Relaxed structures from a DFT study of vanadium (V, which isn't a vacancy) on Si's site in SiO2 (P3221)

They can include metastable forms and reference structures, such as a clean host or a free molecule. Learned potentials proposed many of the starting structures, and made any amorphous part.

A periodic cell (O108Si53V, atomic moments summing to 0.9 μB), relaxed in r2SCAN:
162
Lattice="7.3794 -4.2605 -10.8317 0 8.521 -10.8317 7.3794 4.2605 10.8317" pbc="T T T"
O 8.576 5.6 -17.501
O 5.723 3.632 -16.895
Si 6.25 2.243 -16.267
O 7.715 2.473 -15.629
O 7.681 6.071 -15.047
Si 11.124 6.26 -14.463
Si 8.696 1.977 -14.441
Si 6.211 6.281 -14.418
O 8.145 0.603 -13.804
O 5.692 4.892 -13.787
O 10.601 4.883 -13.811
O 8.744 3.109 -13.287
O 6.264 7.398 -13.251
O 11.186 7.383 -13.298
Si 7.206 0.001 -12.637
Si 4.755 4.268 -12.626
Si 9.672 4.263 -12.645
O 6.275 1.153 -12
O 3.808 5.402 -11.978
O 8.737 5.408 -12.001
O 8.143 -0.603 -11.468
O 10.611 3.648 -11.479
O 5.692 3.655 -11.462
O 3.218 7.901 -11.46
O 8.156 7.915 -11.469
O 13.067 7.891 -11.484
Si 8.695 -1.976 -10.833
Si 6.219 2.269 -10.83
Si 11.141 2.265 -10.842
Si 3.743 6.524 -10.811
Si 8.677 6.527 -10.834
O 7.684 2.503 -10.199
O 5.207 6.761 -10.18
O 10.139 6.764 -10.196
O 5.225 1.771 -9.656
O 10.143 1.763 -9.672
O 7.677 6.023 -9.669
O 12.598 6.009 -9.679
O 7.715 -2.474 -9.645
O 2.747 6.021 -9.634
Si 6.25 -2.243 -9.008
Si 3.764 2.005 -9.015
Si 8.684 2.004 -9.031
Si 1.254 6.163 -9.04
Si 6.219 6.26 -9.023
Si 11.144 6.261 -9.033
O 3.267 9.119 -8.531
O 8.153 0.628 -8.38
O 5.695 4.875 -8.384
O 10.62 4.878 -8.393
O 8.169 9.135 -8.391
O 13.104 9.15 -8.378
O 3.821 3.127 -7.85
O 8.746 3.123 -7.866
O 6.294 7.377 -7.857
O 11.227 7.381 -7.87
O 6.295 -1.125 -7.838
O 1.2 7.178 -7.768
Si 7.205 0.048 -7.206
Si 4.756 4.277 -7.213
Si 9.686 4.264 -7.226
V 2.226 8.521 -7.219
Si 7.234 8.522 -7.221
Si 12.165 8.522 -7.221
O 11.202 1.136 -6.592
O 6.252 1.204 -6.61
O 3.82 5.432 -6.585
O 8.758 5.414 -6.585
O 13.676 5.388 -6.607
O 6.295 9.668 -6.585
O 11.228 9.663 -6.572
O 0.771 3.632 -6.062
O 10.621 3.642 -6.064
O 3.241 -0.617 -6.048
O 8.119 -0.483 -5.976
O 5.679 3.68 -6.029
O 8.166 7.907 -6.049
O 3.267 7.926 -5.905
Si 3.766 -1.999 -5.408
Si 8.634 -1.901 -5.4
Si 1.304 2.257 -5.411
Si 6.21 2.289 -5.41
Si 11.142 2.257 -5.426
Si 3.796 6.497 -5.367
Si 8.706 6.527 -5.414
O 10.129 -1.761 -4.81
O 5.222 -1.748 -4.764
O 2.763 2.498 -4.77
O 7.677 2.513 -4.775
O 12.604 2.49 -4.786
O 5.274 6.71 -4.773
O 10.175 6.76 -4.789
O 10.141 1.759 -4.26
O 12.631 6.016 -4.256
O 5.21 10.281 -4.26
O 5.224 1.765 -4.242
O 2.793 5.97 -4.209
O 7.733 6.007 -4.23
O 10.141 10.279 -4.245
Si 3.762 1.996 -3.601
Si 8.683 2.001 -3.616
Si 13.598 1.992 -3.612
Si 6.267 6.223 -3.599
Si 11.168 6.256 -3.617
Si 8.679 10.516 -3.607
O 3.234 0.613 -2.962
O 8.159 0.615 -2.977
O 13.073 0.607 -2.979
O 5.724 4.844 -2.971
O 10.638 4.875 -2.973
O 8.159 9.128 -2.97
O 3.83 3.111 -2.432
O 8.764 3.115 -2.445
O 13.654 3.11 -2.444
O 6.309 7.342 -2.436
O 11.219 7.373 -2.448
O 8.738 11.636 -2.442
Si 2.293 0 -1.798
Si 7.224 0.016 -1.802
Si 12.133 -0.005 -1.816
Si 4.77 4.261 -1.804
Si 9.701 4.262 -1.805
Si 7.225 8.508 -1.806
O 1.365 1.155 -1.159
O 6.309 1.183 -1.174
O 11.219 1.152 -1.164
O 3.829 5.412 -1.179
O 8.765 5.41 -1.165
O 6.267 9.648 -1.189
O 10.635 3.648 -0.635
O 5.72 3.678 -0.635
O 8.157 7.907 -0.63
Si 6.266 2.299 -0.008
Si 11.168 2.267 0.006
Si 8.682 6.521 0.007
Si 6.21 10.764 -0.022
O 7.732 2.514 0.623
O 12.631 2.504 0.644
O 2.791 2.551 0.601
O 5.223 6.755 0.63
O 7.678 10.976 0.611
O 10.14 6.762 0.652
O 5.273 1.811 1.164
O 10.175 1.76 1.179
O 7.677 6.008 1.166
Si 3.795 2.026 1.758
Si 8.707 1.995 1.804
Si 6.21 6.233 1.799
O 5.681 4.842 2.42
O 8.12 9.003 2.365
O 10.625 4.879 2.455
O 3.819 3.093 2.976
O 8.76 3.108 2.974
O 6.25 7.319 2.998
Si 4.756 4.246 3.604
Si 9.688 4.258 3.616
Si 7.204 8.473 3.595
O 8.747 5.399 4.255
O 5.694 3.647 4.776
Si 6.22 2.262 5.413
O 7.679 2.497 6.058
O 7.684 6.018 6.588

A periodic cell (O48Si23V, charge +1), relaxed in HSE06:
72
Lattice="-4.9196 -8.521 0 -9.8392 0 0 0 0 -10.8317" pbc="T T T"
O -12 -6.008 -10.211
O -7.053 -6.012 -10.195
O -9.546 -1.804 -10.224
O -4.629 -1.74 -10.181
O -9.514 -6.723 -9.683
O -7.071 -2.506 -9.676
O -2.167 -2.502 -9.678
O -4.595 -6.767 -9.648
Si -10.963 -6.446 -9.08
Si -8.553 -2.356 -9.104
Si -6.064 -6.517 -9.026
Si -3.617 -2.246 -9.031
O -11.493 -7.88 -8.423
O -6.579 -7.894 -8.375
O -9.053 -3.698 -8.401
O -4.139 -3.625 -8.383
O -10.941 -5.409 -7.858
O -5.987 -5.404 -7.858
O -8.516 -1.201 -7.895
O -3.543 -1.129 -7.871
Si -9.989 -4.274 -7.21
Si -5.069 -4.246 -7.232
V -7.558 -0.001 -7.221
Si -2.599 0.001 -7.222
O -8.462 -7.389 -6.574
O -10.907 -3.116 -6.587
O -6.022 -3.112 -6.584
O -13.436 -7.32 -6.549
O -9.061 -4.896 -6.057
O -1.662 -0.626 -6.067
O -4.134 -4.824 -6.042
O -6.576 -0.642 -6.017
Si -8.536 -6.275 -5.411
Si -6.045 -2.075 -5.361
Si -10.984 -2.003 -5.417
Si -3.633 -6.167 -5.34
O -11.99 -6.019 -4.769
O -7.086 -6.02 -4.765
O -9.516 -1.755 -4.795
O -4.596 -1.797 -4.758
O -9.548 -6.782 -4.262
O -4.626 -6.719 -4.22
O -7.081 -2.515 -4.23
O -2.134 -2.509 -4.249
Si -10.988 -6.532 -3.597
Si -6.1 -6.506 -3.588
Si -8.548 -2.26 -3.604
Si -3.583 -2.279 -3.589
O -11.532 -7.911 -2.975
O -6.592 -7.902 -2.966
O -4.118 -3.662 -2.962
O -9.078 -3.64 -2.979
O -10.917 -5.422 -2.436
O -6.031 -5.384 -2.435
O -3.533 -1.151 -2.441
O -8.477 -1.141 -2.449
Si -7.524 -8.52 -1.805
Si -9.995 -4.263 -1.81
Si -5.074 -4.257 -1.802
Si -7.544 0 -1.806
O -13.396 -7.377 -1.164
O -8.453 -7.367 -1.171
O -10.953 -3.135 -1.178
O -5.996 -3.096 -1.178
O -9.041 -4.858 -0.647
O -4.16 -4.88 -0.629
O -6.616 -0.61 -0.633
O -1.676 -0.619 -0.641
Si -3.628 -6.26 -0.007
Si -8.503 -6.241 -0.022
Si -6.069 -1.989 -0.015
Si -1.182 -2.015 -0.023

A periodic cell (O48Si23V, net moment 1 μB), relaxed in HSE06:
72
Lattice="-4.9196 -8.521 0 -9.8392 0 0 0 0 -10.8317" pbc="T T T"
Si -13.442 -6.252 -10.83
Si -6.096 -1.993 -10.812
O -11.971 -5.99 -10.229
O -7.041 -6.001 -10.186
O -9.546 -1.819 -10.209
O -4.644 -1.741 -10.168
O -9.498 -6.716 -9.678
O -2.181 -2.513 -9.7
O -4.586 -6.736 -9.645
O -7.096 -2.498 -9.647
Si -10.971 -6.512 -9.075
Si -6.045 -6.488 -9.009
Si -8.579 -2.356 -9.038
Si -3.618 -2.243 -9.031
O -11.496 -7.93 -8.521
O -9.087 -3.769 -8.457
O -6.56 -7.87 -8.366
O -4.132 -3.613 -8.363
O -5.99 -5.365 -7.85
O -3.512 -1.118 -7.886
O -10.954 -5.46 -7.849
O -8.616 -1.326 -7.785
Si -7.49 -8.52 -7.221
Si -10 -4.315 -7.239
Si -5.081 -4.205 -7.204
V -7.607 -0.001 -7.221
O -13.537 -7.196 -6.659
O -8.431 -7.399 -6.559
O -10.908 -3.152 -6.597
O -6.035 -3.059 -6.595
O -9.055 -4.907 -6.076
O -1.643 -0.65 -6.074
O -4.171 -4.753 -5.985
O -6.579 -0.59 -5.917
Si -8.539 -6.276 -5.411
Si -3.661 -6.167 -5.406
Si -10.965 -2.032 -5.435
Si -6.052 -2.009 -5.367
O -12.017 -6.026 -4.797
O -9.505 -1.787 -4.798
O -4.579 -1.807 -4.763
O -7.102 -6.009 -4.742
O -9.564 -6.78 -4.275
O -2.121 -2.522 -4.258
O -4.627 -6.704 -4.235
O -7.051 -2.534 -4.213
Si -11.016 -6.527 -3.631
Si -6.084 -6.491 -3.589
Si -8.522 -2.269 -3.613
Si -3.571 -2.279 -3.601
O -11.536 -7.893 -2.962
O -6.568 -7.886 -2.956
O -9.057 -3.644 -2.978
O -4.106 -3.64 -2.932
O -10.925 -5.406 -2.476
O -8.478 -1.137 -2.464
O -3.506 -1.139 -2.462
O -6.017 -5.373 -2.432
Si -9.988 -4.274 -1.825
Si -5.066 -4.246 -1.786
Si -7.548 0.001 -1.805
Si -2.581 0 -1.805
O -8.427 -7.381 -1.151
O -10.938 -3.146 -1.181
O -13.398 -7.382 -1.149
O -6.003 -3.112 -1.139
O -9.031 -4.882 -0.677
O -1.651 -0.634 -0.652
O -4.14 -4.876 -0.63
O -6.62 -0.627 -0.646
Si -8.492 -6.243 -0.01
Si -11.004 -2.03 -0.021

A periodic cell (O48Si23V, charge -1, net moment 2 μB), relaxed in HSE06:
72
Lattice="-4.9196 -8.521 0 -9.8392 0 0 0 0 -10.8317" pbc="T T T"
Si -13.424 -6.246 -10.815
Si -6.116 -1.992 -10.79
O -9.529 -1.906 -10.281
O -11.947 -5.967 -10.249
O -7.022 -5.983 -10.177
O -4.654 -1.743 -10.162
O -9.486 -6.698 -9.69
O -7.112 -2.536 -9.651
O -2.192 -2.521 -9.722
O -4.573 -6.701 -9.625
Si -10.982 -6.586 -9.088
Si -6.027 -6.448 -8.983
Si -8.606 -2.38 -9.031
Si -3.619 -2.239 -9.032
O -11.48 -8.011 -8.633
O -9.113 -3.835 -8.515
O -6.546 -7.836 -8.356
O -4.128 -3.594 -8.337
O -3.481 -1.103 -7.907
O -10.958 -5.527 -7.85
O -5.996 -5.315 -7.834
O -8.717 -1.37 -7.826
Si -10.007 -4.362 -7.278
Si -7.46 -8.52 -7.222
Si -5.088 -4.158 -7.164
V -7.64 -0.001 -7.221
O -13.635 -7.148 -6.622
O -10.914 -3.203 -6.611
O -6.039 -2.992 -6.594
O -8.401 -7.415 -6.538
O -9.05 -4.926 -6.102
O -1.629 -0.683 -6.086
O -4.198 -4.686 -5.925
O -6.562 -0.509 -5.806
Si -10.948 -2.071 -5.461
Si -8.54 -6.282 -5.41
Si -3.687 -6.142 -5.414
Si -6.063 -1.934 -5.353
O -12.033 -5.988 -4.793
O -9.494 -1.82 -4.817
O -4.566 -1.823 -4.752
O -7.112 -6.002 -4.719
O -9.574 -6.78 -4.281
O -2.103 -2.539 -4.268
O -4.61 -6.62 -4.164
O -7.028 -2.555 -4.194
Si -11.036 -6.53 -3.653
Si -6.081 -6.458 -3.567
Si -8.505 -2.274 -3.627
Si -3.553 -2.29 -3.608
O -11.549 -7.883 -2.953
O -9.058 -3.64 -2.983
O -6.548 -7.868 -2.945
O -4.087 -3.639 -2.909
O -10.912 -5.424 -2.482
O -8.489 -1.129 -2.483
O -3.474 -1.139 -2.473
O -6.052 -5.342 -2.402
Si -9.986 -4.285 -1.838
Si -5.065 -4.236 -1.774
Si -7.56 0 -1.805
Si -2.559 0 -1.805
O -10.974 -3.178 -1.211
O -13.407 -7.389 -1.128
O -8.394 -7.38 -1.139
O -5.991 -3.095 -1.132
O -9.01 -4.882 -0.701
O -1.632 -0.654 -0.662
O -6.633 -0.639 -0.655
O -4.14 -4.88 -0.626
Si -8.473 -6.23 -0.003
Si -11.002 -2.065 -0.044

A periodic cell (O48Si23V, charge -3, net moment 2 μB), relaxed in HSE06:
72
Lattice="-4.9196 -8.521 0 -9.8392 0 0 0 0 -10.8317" pbc="T T T"
Si -8.662 -6.369 -10.683
Si -6.088 -1.562 -10.494
O -11.982 -6.287 -10.258
O -9.465 -1.914 -10.349
O -4.457 -1.589 -10.156
O -7.181 -6.066 -10.099
O -4.68 -6.727 -9.702
O -7.083 -2.62 -9.682
O -2.089 -2.487 -9.658
O -9.581 -6.936 -9.53
O -6.456 -0.278 -9.361
Si -8.547 -2.38 -9.062
Si -6.088 -6.466 -8.989
Si -3.542 -2.186 -9.012
Si -11.181 -7.036 -8.95
O -9.084 -3.816 -8.526
O -4.14 -3.547 -8.394
O -6.507 -7.851 -8.284
O -10.991 -5.519 -8.004
O -6 -5.303 -7.878
O -8.707 -1.305 -7.926
O -3.386 -1.148 -7.783
V -12.473 -8.407 -7.443
Si -10.053 -4.426 -7.387
Si -5.09 -4.136 -7.231
Si -2.452 -0.026 -7.127
O -10.934 -3.243 -6.678
O -6.042 -3.008 -6.603
O -8.268 -7.442 -6.396
O -13.667 -7.306 -6.419
O -9.077 -4.967 -6.179
O -4.186 -4.709 -6.036
O -1.523 -0.721 -6.016
O -6.464 -0.477 -5.954
Si -10.935 -2.179 -5.483
Si -8.54 -6.238 -5.377
Si -3.715 -6.131 -5.403
Si -6.049 -1.883 -5.418
O -12.054 -5.847 -4.83
O -9.487 -2.064 -4.816
O -4.555 -1.823 -4.776
O -7.183 -5.844 -4.594
O -9.62 -6.74 -4.292
O -2.125 -2.618 -4.31
O -7.001 -2.486 -4.216
O -4.657 -6.393 -4.094
Si -11.09 -6.447 -3.704
Si -8.474 -2.331 -3.602
Si -3.543 -2.266 -3.622
Si -6.106 -6.229 -3.443
O -11.714 -7.782 -3.093
O -6.535 -7.645 -2.8
O -8.927 -3.671 -2.812
O -4.074 -3.538 -2.815
O -8.574 -1.093 -2.577
O -3.365 -1.034 -2.596
O -10.924 -5.365 -2.519
O -6.082 -5.104 -2.296
Si -12.543 -8.492 -1.903
Si -7.47 -8.454 -1.77
Si -9.987 -4.307 -1.764
Si -5.046 -4.042 -1.601
O -13.536 -7.43 -1.198
O -10.98 -3.161 -1.21
O -8.494 -7.446 -1.063
O -5.812 -2.884 -0.885
O -6.561 -0.607 -0.931
O -1.622 -0.645 -0.661
O -9.198 -5.014 -0.56
O -4.062 -4.888 -0.619
Si -13.452 -6.315 -0.018
Si -10.961 -2.047 -0.037

A periodic cell (O48Si23V, charge -2, net moment 3 μB), relaxed in HSE06:
72
Lattice="-4.9196 -8.521 0 -9.8392 0 0 0 0 -10.8317" pbc="T T T"
Si -13.415 -6.245 -10.784
Si -8.483 -6.225 -10.82
Si -6.147 -1.981 -10.747
O -9.51 -2.059 -10.452
O -11.927 -5.993 -10.244
O -7.036 -5.946 -10.156
O -4.675 -1.728 -10.14
O -2.208 -2.545 -9.778
O -9.479 -6.726 -9.686
O -4.582 -6.617 -9.587
O -7.146 -2.539 -9.621
Si -10.993 -6.703 -9.082
Si -8.693 -2.426 -9.085
Si -3.609 -2.225 -9.043
Si -6.031 -6.372 -8.944
O -11.476 -8.138 -8.731
O -9.161 -3.916 -8.58
O -6.532 -7.761 -8.316
O -4.112 -3.558 -8.305
O -9.016 -1.399 -7.97
O -3.413 -1.075 -7.947
O -10.955 -5.638 -7.831
O -6.038 -5.207 -7.823
Si -10.018 -4.441 -7.315
V -7.714 -0.109 -7.179
Si -2.482 -0.003 -7.209
Si -5.111 -4.069 -7.13
O -13.765 -7.118 -6.6
O -10.92 -3.289 -6.613
O -6.019 -2.846 -6.593
O -8.348 -7.467 -6.471
O -9.015 -4.963 -6.148
O -1.593 -0.745 -6.095
O -4.25 -4.631 -5.887
O -6.45 -0.353 -5.595
Si -10.898 -2.132 -5.489
Si -8.527 -6.294 -5.397
Si -3.722 -6.119 -5.433
Si -6.004 -1.814 -5.3
O -9.425 -1.888 -4.879
O -12.048 -5.972 -4.83
O -4.473 -1.855 -4.761
O -7.119 -5.966 -4.683
O -9.576 -6.773 -4.279
O -2.027 -2.568 -4.25
O -6.958 -2.531 -4.155
O -4.592 -6.542 -4.109
Si -11.062 -6.537 -3.702
Si -8.458 -2.272 -3.642
Si -3.485 -2.308 -3.602
Si -6.071 -6.413 -3.542
O -9.024 -3.623 -2.969
O -11.575 -7.836 -2.908
O -6.522 -7.836 -2.934
O -4.056 -3.626 -2.87
O -10.917 -5.405 -2.552
O -8.518 -1.095 -2.53
O -3.425 -1.131 -2.488
O -6.063 -5.306 -2.366
Si -10 -4.29 -1.875
Si -12.516 -8.511 -1.798
Si -7.451 -8.507 -1.805
Si -5.048 -4.218 -1.744
O -11.051 -3.206 -1.296
O -13.454 -7.414 -1.077
O -8.365 -7.379 -1.125
O -5.974 -3.093 -1.083
O -9.05 -4.904 -0.723
O -6.663 -0.665 -0.678
O -1.609 -0.663 -0.674
O -4.112 -4.881 -0.621
Si -11.021 -2.111 -0.112

A periodic cell (O48Si23V, charge +1), relaxed in DD-RSH-CAM:
72
Lattice="-4.9196 -8.521 0 -9.8392 0 0 0 0 -10.8317" pbc="T T T"
O -12.064 -6.024 -10.16
O -9.612 -1.82 -10.169
O -7.116 -6.028 -10.142
O -4.693 -1.753 -10.126
O -4.658 -6.754 -9.7
O -9.576 -6.71 -9.738
O -7.133 -2.49 -9.727
O -2.232 -2.488 -9.731
Si -10.979 -6.417 -9.087
Si -8.571 -2.33 -9.103
Si -6.079 -6.492 -9.026
Si -3.633 -2.217 -9.031
O -11.475 -7.814 -8.373
O -6.561 -7.833 -8.322
O -9.035 -3.633 -8.345
O -4.122 -3.56 -8.331
O -10.898 -5.359 -7.912
O -5.943 -5.357 -7.912
O -8.467 -1.154 -7.947
O -3.499 -1.081 -7.924
Si -9.959 -4.275 -7.209
Si -5.039 -4.246 -7.234
V -7.522 -0.001 -7.222
Si -2.568 0.001 -7.222
O -13.388 -7.369 -6.496
O -8.418 -7.438 -6.52
O -10.862 -3.162 -6.532
O -5.978 -3.162 -6.53
O -9.043 -4.96 -6.11
O -4.115 -4.89 -6.098
O -6.558 -0.708 -6.068
O -1.643 -0.688 -6.121
Si -8.552 -6.303 -5.411
Si -6.06 -2.105 -5.355
Si -10.999 -2.029 -5.417
Si -3.651 -6.193 -5.341
O -12.052 -6.034 -4.717
O -7.151 -6.034 -4.711
O -9.578 -1.767 -4.743
O -4.658 -1.811 -4.703
O -9.611 -6.769 -4.316
O -4.692 -6.703 -4.274
O -7.145 -2.498 -4.282
O -2.197 -2.492 -4.302
Si -11.002 -6.506 -3.598
Si -6.117 -6.477 -3.587
Si -3.597 -2.251 -3.588
Si -8.565 -2.233 -3.602
O -11.513 -7.85 -2.924
O -6.573 -7.838 -2.912
O -9.06 -3.578 -2.925
O -4.098 -3.6 -2.909
O -10.872 -5.377 -2.49
O -5.987 -5.334 -2.489
O -8.431 -1.095 -2.5
O -3.489 -1.102 -2.495
Si -9.963 -4.264 -1.809
Si -5.042 -4.255 -1.802
Si -7.512 0.001 -1.806
Si -2.573 0.001 -1.805
O -13.35 -7.423 -1.113
O -8.409 -7.416 -1.117
O -10.908 -3.184 -1.123
O -5.95 -3.142 -1.123
O -9.021 -4.921 -0.7
O -4.142 -4.942 -0.684
O -6.597 -0.671 -0.685
O -1.657 -0.682 -0.696
Si -8.517 -6.269 -0.022
Si -3.645 -6.287 -0.009
Si -6.084 -2.015 -0.013
Si -1.199 -2.044 -0.024

A periodic cell (O48Si23V, net moment 1 μB), relaxed in DD-RSH-CAM:
72
Lattice="-4.9196 -8.521 0 -9.8392 0 0 0 0 -10.8317" pbc="T T T"
Si -6.109 -2.018 -10.816
O -12.032 -5.992 -10.191
O -9.611 -1.846 -10.16
O -7.1 -6.018 -10.133
O -4.707 -1.75 -10.116
O -2.249 -2.497 -9.757
O -9.563 -6.694 -9.736
O -4.644 -6.722 -9.695
O -7.153 -2.488 -9.705
Si -10.994 -6.477 -9.085
Si -6.057 -6.462 -9.009
Si -8.592 -2.344 -9.043
Si -3.635 -2.212 -9.034
O -11.498 -7.856 -8.476
O -9.067 -3.726 -8.416
O -6.541 -7.806 -8.31
O -4.115 -3.543 -8.312
O -10.921 -5.411 -7.9
O -5.936 -5.322 -7.9
O -3.465 -1.066 -7.944
O -8.566 -1.292 -7.837
Si -7.457 -8.52 -7.222
Si -9.968 -4.32 -7.241
Si -5.049 -4.199 -7.203
V -7.581 -0.001 -7.221
O -13.487 -7.23 -6.606
O -8.384 -7.451 -6.5
O -10.854 -3.195 -6.547
O -6.001 -3.108 -6.544
O -9.038 -4.977 -6.129
O -1.624 -0.714 -6.131
O -4.15 -4.796 -6.027
O -6.58 -0.665 -5.962
Si -8.555 -6.308 -5.408
Si -3.674 -6.179 -5.401
Si -10.977 -2.058 -5.435
Si -6.075 -2.045 -5.357
O -12.074 -6.036 -4.739
O -7.17 -6.024 -4.684
O -9.563 -1.8 -4.748
O -4.645 -1.828 -4.705
O -9.627 -6.771 -4.326
O -4.692 -6.677 -4.284
O -7.112 -2.531 -4.251
O -2.18 -2.505 -4.311
Si -11.029 -6.503 -3.627
Si -6.103 -6.459 -3.587
Si -3.583 -2.252 -3.602
Si -8.539 -2.244 -3.609
O -11.519 -7.833 -2.911
O -6.547 -7.821 -2.9
O -9.044 -3.582 -2.92
O -4.083 -3.577 -2.879
O -10.878 -5.364 -2.525
O -5.979 -5.319 -2.484
O -8.435 -1.089 -2.514
O -3.457 -1.09 -2.518
Si -9.957 -4.277 -1.822
Si -5.036 -4.243 -1.79
Si -7.517 0 -1.806
Si -2.546 0 -1.805
O -13.354 -7.429 -1.099
O -8.377 -7.43 -1.094
O -10.899 -3.2 -1.128
O -5.955 -3.154 -1.089
O -9.008 -4.945 -0.731
O -4.126 -4.939 -0.688
O -6.602 -0.688 -0.698
O -1.63 -0.7 -0.708
Si -13.459 -6.277 -0.002
Si -8.504 -6.27 -0.009
Si -11.022 -2.062 -0.023

A periodic cell (O48Si23V, charge -1, net moment 2 μB), relaxed in DD-RSH-CAM:
72
Lattice="-4.9196 -8.521 0 -9.8392 0 0 0 0 -10.8317" pbc="T T T"
Si -13.439 -6.27 -10.823
Si -6.13 -2.013 -10.795
O -12.002 -5.966 -10.222
O -9.599 -1.938 -10.234
O -7.074 -5.997 -10.126
O -4.719 -1.745 -10.109
O -2.265 -2.508 -9.782
O -9.54 -6.667 -9.746
O -4.622 -6.685 -9.672
O -7.168 -2.526 -9.709
Si -10.998 -6.546 -9.104
Si -6.033 -6.423 -8.984
Si -8.621 -2.382 -9.042
Si -3.637 -2.202 -9.038
O -11.476 -7.942 -8.615
O -9.097 -3.808 -8.478
O -6.525 -7.769 -8.296
O -4.109 -3.517 -8.286
O -3.43 -1.045 -7.973
O -10.932 -5.485 -7.894
O -5.934 -5.275 -7.881
O -8.682 -1.361 -7.869
Si -9.978 -4.375 -7.276
Si -5.06 -4.145 -7.166
V -7.622 0 -7.221
Si -2.504 0.001 -7.222
O -13.601 -7.157 -6.577
O -10.852 -3.242 -6.564
O -8.349 -7.473 -6.472
O -6.013 -3.033 -6.55
O -9.032 -5.003 -6.153
O -1.608 -0.751 -6.146
O -4.182 -4.714 -5.962
O -6.559 -0.578 -5.825
Si -10.953 -2.097 -5.459
Si -8.557 -6.319 -5.404
Si -3.703 -6.14 -5.401
Si -6.079 -1.974 -5.338
O -9.542 -1.835 -4.77
O -12.088 -5.998 -4.735
O -7.185 -6.015 -4.659
O -4.621 -1.853 -4.695
O -9.639 -6.777 -4.333
O -2.155 -2.524 -4.318
O -4.68 -6.587 -4.21
O -7.083 -2.555 -4.22
Si -11.05 -6.509 -3.648
Si -6.108 -6.422 -3.561
Si -8.52 -2.251 -3.619
Si -3.559 -2.268 -3.606
O -11.537 -7.826 -2.904
O -6.529 -7.801 -2.888
O -9.049 -3.577 -2.922
O -4.06 -3.581 -2.857
O -10.862 -5.386 -2.533
O -8.45 -1.083 -2.53
O -3.421 -1.092 -2.531
O -6.023 -5.284 -2.449
Si -9.957 -4.289 -1.834
Si -5.036 -4.231 -1.778
Si -7.535 0 -1.805
Si -2.524 0 -1.805
O -10.944 -3.236 -1.164
O -13.368 -7.436 -1.082
O -8.341 -7.428 -1.08
O -5.941 -3.134 -1.081
O -8.983 -4.941 -0.754
O -4.13 -4.944 -0.687
O -6.62 -0.696 -0.705
O -1.612 -0.72 -0.72
Si -11.028 -2.1 -0.05
Si -8.479 -6.252 -0.005

A periodic cell (O48Si23V, charge -2, net moment 3 μB), relaxed in DD-RSH-CAM:
72
Lattice="-4.9196 -8.521 0 -9.8392 0 0 0 0 -10.8317" pbc="T T T"
Si -13.433 -6.27 -10.792
Si -8.482 -6.247 -10.82
Si -6.155 -1.997 -10.754
O -9.581 -2.085 -10.384
O -11.986 -5.976 -10.219
O -7.08 -5.963 -10.103
O -4.735 -1.72 -10.088
O -2.283 -2.523 -9.831
O -9.535 -6.682 -9.739
O -7.196 -2.526 -9.68
O -4.63 -6.617 -9.638
Si -11.013 -6.653 -9.101
Si -8.699 -2.428 -9.08
Si -3.629 -2.181 -9.045
Si -6.032 -6.352 -8.941
O -11.486 -8.063 -8.725
O -9.132 -3.894 -8.545
O -6.511 -7.7 -8.256
O -4.1 -3.475 -8.26
O -8.959 -1.409 -7.967
O -3.365 -1.016 -8.009
O -10.937 -5.592 -7.875
O -5.966 -5.171 -7.867
Si -9.984 -4.452 -7.317
V -7.691 -0.091 -7.172
Si -2.445 -0.004 -7.209
Si -5.081 -4.054 -7.132
O -13.735 -7.087 -6.601
O -10.847 -3.325 -6.572
O -6.007 -2.888 -6.556
O -8.298 -7.525 -6.41
O -9.004 -5.047 -6.198
O -1.574 -0.809 -6.153
O -4.226 -4.633 -5.918
O -6.467 -0.431 -5.594
Si -10.902 -2.156 -5.489
Si -8.549 -6.338 -5.397
Si -3.743 -6.106 -5.436
Si -6.026 -1.87 -5.281
O -12.111 -5.988 -4.777
O -9.476 -1.894 -4.825
O -4.532 -1.902 -4.705
O -7.199 -5.987 -4.625
O -9.647 -6.783 -4.341
O -2.074 -2.557 -4.3
O -4.668 -6.505 -4.17
O -7.018 -2.552 -4.181
Si -11.08 -6.52 -3.699
Si -8.477 -2.256 -3.631
Si -3.488 -2.291 -3.6
Si -6.1 -6.377 -3.541
O -11.569 -7.787 -2.873
O -6.501 -7.77 -2.879
O -9.028 -3.563 -2.912
O -4.023 -3.572 -2.817
O -10.861 -5.382 -2.598
O -8.469 -1.062 -2.564
O -3.37 -1.087 -2.547
O -6.038 -5.244 -2.42
Si -9.973 -4.301 -1.868
Si -12.484 -8.513 -1.799
Si -7.413 -8.508 -1.806
Si -5.022 -4.213 -1.75
O -11.02 -3.27 -1.243
O -8.31 -7.425 -1.066
O -13.404 -7.455 -1.039
O -5.916 -3.119 -1.038
O -9.016 -4.961 -0.772
O -4.117 -4.951 -0.679
O -6.644 -0.716 -0.724
O -1.586 -0.73 -0.734
Si -11.046 -2.147 -0.111
